Relaxed structures: Ca4Sb2S

One point defect at a time was put into Ca4Sb2S: S vacancy; Ca vacancy; Ca interstitial. The perfect cell has 28 atoms. Its lattice was held, and the atoms relaxed.

Ca4Sb2S (I-42d), relaxed in r2SCAN:
{"group": "I-42d", "cell": {"a": 9.144, "c": 9.475}, "sites": [["Ca", "16e", 0.0707, 0.1914, 0.3053], ["S", "4a", 0, 0, 0], ["Sb", "8d", 0.1283, 0.25, 0.625]]}

Ca4Sb2S (I-42d), relaxed in r2SCAN+D3(BJ)-ATM:
{"group": "I-42d", "cell": {"a": 9.092, "c": 9.413}, "sites": [["Ca", "16e", 0.0711, 0.1903, 0.3041], ["S", "4a", 0, 0, 0], ["Sb", "8d", 0.1275, 0.25, 0.625]]}

A neutral S vacancy in Ca4Sb2S (I-42d), 28-atom cell, relaxed in r2SCAN:
{"group": "P-4", "cell": {"a": 9.144, "c": 9.475}, "sites": [["Ca", "4h", 0.07, 0.1936, 0.3084], ["Ca", "4h", 0.0728, 0.3189, 0.947], ["Ca", "4h", 0.1932, 0.5716, 0.5572], ["Ca", "4h", 0.3083, 0.5715, 0.1952], ["S", "1d", 0.5, 0.5, 0.5], ["S", "2g", 0, 0.5, 0.24], ["Sb", "4h", 0.128, 0.2514, 0.6265], ["Sb", "4h", 0.2501, 0.6313, 0.8754]]}

A neutral S vacancy in Ca4Sb2S (I-42d), 28-atom cell, relaxed in PBEsol:
{"group": "P-4", "cell": {"a": 9.028, "c": 9.364}, "sites": [["Ca", "4h", 0.0707, 0.1938, 0.3084], ["Ca", "4h", 0.0726, 0.3187, 0.9493], ["Ca", "4h", 0.1926, 0.5713, 0.5549], ["Ca", "4h", 0.309, 0.5718, 0.1967], ["S", "1d", 0.5, 0.5, 0.5], ["S", "2g", 0, 0.5, 0.2416], ["Sb", "4h", 0.1255, 0.2512, 0.6274], ["Sb", "4h", 0.2502, 0.6289, 0.8752]]}

A neutral S vacancy in Ca4Sb2S (I-42d), 28-atom cell, relaxed in r2SCAN+D3(BJ)-ATM:
{"group": "P-4", "cell": {"a": 9.092, "c": 9.413}, "sites": [["Ca", "4h", 0.0709, 0.1925, 0.308], ["Ca", "4h", 0.0728, 0.3183, 0.948], ["Ca", "4h", 0.1915, 0.5716, 0.5554], ["Ca", "4h", 0.3095, 0.5718, 0.1963], ["S", "1d", 0.5, 0.5, 0.5], ["S", "2g", 0, 0.5, 0.244], ["Sb", "4h", 0.1273, 0.2511, 0.6269], ["Sb", "4h", 0.25, 0.6304, 0.8754]]}

A neutral Ca vacancy in Ca4Sb2S (I-42d), 28-atom cell, spin-polarized, relaxed in r2SCAN:
27
Lattice="9.1435 0 0 0 9.1435 0 0 0 9.475" pbc="T T T"
Ca 0.551 2.64 0.261
Ca 6.31 0.618 0.462
Ca 2.856 8.525 0.548
Sb 3.595 2.323 1.098
Sb 5.712 6.859 1.154
Ca 6.384 3.968 1.837
Ca 2.858 5.242 1.827
S 0.02 4.856 2.158
Ca 8.609 7.715 2.778
Sb 6.874 1.256 3.515
Sb 2.385 8 3.638
Ca 3.734 1.767 4.086
Ca 5.293 7.386 4.18
S 4.524 4.526 4.726
Ca 7.331 3.912 5.218
Ca 1.695 5.237 5.167
Sb 7.99 6.839 5.869
Sb 0.934 2.299 5.976
Ca 7.338 0.606 6.574
Ca 1.691 8.476 6.684
S 4.547 9.126 7.246
Ca 3.893 2.809 7.543
Ca 5.232 6.325 7.599
Sb 2.326 5.612 8.22
Sb 6.947 3.339 8.278
Ca 8.553 6.182 8.995
S 0.036 8.962 9.401

A neutral Ca vacancy in Ca4Sb2S (I-42d), 28-atom cell, spin-polarized, relaxed in PBEsol:
27
Lattice="9.0275 0 0 0 9.0275 0 0 0 9.3644" pbc="T T T"
Ca 0.556 2.62 0.234
Ca 6.244 0.612 0.458
Ca 2.826 8.417 0.513
Sb 3.575 2.299 1.071
Sb 5.625 6.774 1.143
Ca 6.303 3.92 1.839
Ca 2.828 5.18 1.828
S 0.018 4.792 2.164
Ca 8.493 7.609 2.746
Sb 6.789 1.226 3.488
Sb 2.352 7.924 3.583
Ca 3.682 1.76 4.038
Ca 5.226 7.313 4.156
S 4.467 4.484 4.654
Ca 7.245 3.863 5.141
Ca 1.666 5.169 5.089
Sb 7.91 6.751 5.805
Sb 0.907 2.275 5.916
Ca 7.253 0.594 6.53
Ca 1.667 8.37 6.608
S 4.485 8.987 7.167
Ca 3.844 2.749 7.427
Ca 5.162 6.218 7.498
Sb 2.285 5.5 8.131
Sb 6.85 3.317 8.184
Ca 8.436 6.111 8.9
S 0.026 8.857 9.265

A neutral Ca vacancy in Ca4Sb2S (I-42d), 28-atom cell, spin-polarized, relaxed in r2SCAN+D3(BJ)-ATM:
27
Lattice="9.0921 0 0 0 9.0921 0 0 0 9.4125" pbc="T T T"
Ca 0.538 2.621 0.291
Ca 6.272 0.618 0.452
Ca 2.84 8.469 0.532
Sb 3.571 2.303 1.093
Sb 5.675 6.823 1.144
Ca 6.33 3.944 1.837
Ca 2.85 5.212 1.829
S 0.016 4.82 2.192
Ca 8.555 7.675 2.758
Sb 6.85 1.247 3.488
Sb 2.369 7.968 3.607
Ca 3.721 1.755 4.072
Ca 5.265 7.366 4.165
S 4.505 4.512 4.681
Ca 1.675 5.21 5.114
Ca 7.312 3.895 5.161
Sb 7.953 6.805 5.834
Sb 0.935 2.286 5.929
Ca 7.31 0.609 6.541
Ca 1.676 8.424 6.641
S 4.523 9.07 7.17
Ca 3.868 2.79 7.488
Ca 5.204 6.271 7.534
Sb 6.908 3.33 8.221
Sb 2.306 5.567 8.168
Ca 8.496 6.142 8.941
S 0.03 8.912 9.328

A neutral Ca interstitial in Ca4Sb2S (I-42d), 28-atom cell, spin-polarized, relaxed in r2SCAN:
{"group": "P-4", "cell": {"a": 9.144, "c": 9.475}, "sites": [["Ca", "1d", 0.5, 0.5, 0.5], ["Ca", "4h", 0.0682, 0.8111, 0.1975], ["Ca", "4h", 0.0833, 0.7014, 0.5653], ["Ca", "4h", 0.183, 0.4286, 0.9337], ["Ca", "4h", 0.2852, 0.4368, 0.2693], ["S", "1b", 0, 0, 0.5], ["S", "1c", 0.5, 0.5, 0], ["S", "2g", 0, 0.5, 0.1991], ["Sb", "4h", 0.1298, 0.7528, 0.8798], ["Sb", "4h", 0.2373, 0.3654, 0.6165]]}

A neutral Ca interstitial in Ca4Sb2S (I-42d), 28-atom cell, spin-polarized, relaxed in PBEsol:
{"group": "P-4", "cell": {"a": 9.028, "c": 9.364}, "sites": [["Ca", "1d", 0.5, 0.5, 0.5], ["Ca", "4h", 0.0683, 0.8114, 0.1994], ["Ca", "4h", 0.084, 0.7004, 0.5642], ["Ca", "4h", 0.1843, 0.4289, 0.9346], ["Ca", "4h", 0.2839, 0.435, 0.2684], ["S", "1b", 0, 0, 0.5], ["S", "1c", 0.5, 0.5, 0], ["S", "2g", 0, 0.5, 0.1975], ["Sb", "4h", 0.1266, 0.7531, 0.8803], ["Sb", "4h", 0.2371, 0.3685, 0.6172]]}

A neutral Ca interstitial in Ca4Sb2S (I-42d), 28-atom cell, spin-polarized, relaxed in r2SCAN+D3(BJ)-ATM:
{"group": "P-4", "cell": {"a": 9.092, "c": 9.413}, "sites": [["Ca", "1d", 0.5, 0.5, 0.5], ["Ca", "4h", 0.0682, 0.8117, 0.199], ["Ca", "4h", 0.0836, 0.6997, 0.5639], ["Ca", "4h", 0.1827, 0.428, 0.9351], ["Ca", "4h", 0.2872, 0.4358, 0.2696], ["S", "1b", 0, 0, 0.5], ["S", "1c", 0.5, 0.5, 0], ["S", "2g", 0, 0.5, 0.2034], ["Sb", "4h", 0.1287, 0.7525, 0.8801], ["Sb", "4h", 0.2371, 0.3665, 0.6172]]}
